Relaxed structures: Mn2AlB2

In Mn2AlB2, every Mn atom was replaced by Cr, Fe, Hf or Re. Each began in the structure of Mn2AlB2, and the atoms and the lattice relaxed within its symmetry.

Re2AlB2 (Cmmm), relaxed in PBEsol (GPAW):
{"group": "Cmmm", "cell": {"a": 3.032, "b": 11.551, "c": 3.01}, "sites": [["Al", "2a", 0, 0, 0], ["B", "4i", 0, 0.206, 0], ["Re", "4j", 0, 0.3615, 0.5]]}

Re2AlB2 (Cmmm), held on the lattice of Mn2AlB2, relaxed in PBEsol (GPAW):
{"group": "Cmmm", "cell": {"a": 2.877, "b": 11.026, "c": 2.807}, "sites": [["Al", "2a", 0, 0, 0], ["B", "4i", 0, 0.2056, 0], ["Re", "4j", 0, 0.3648, 0.5]]}
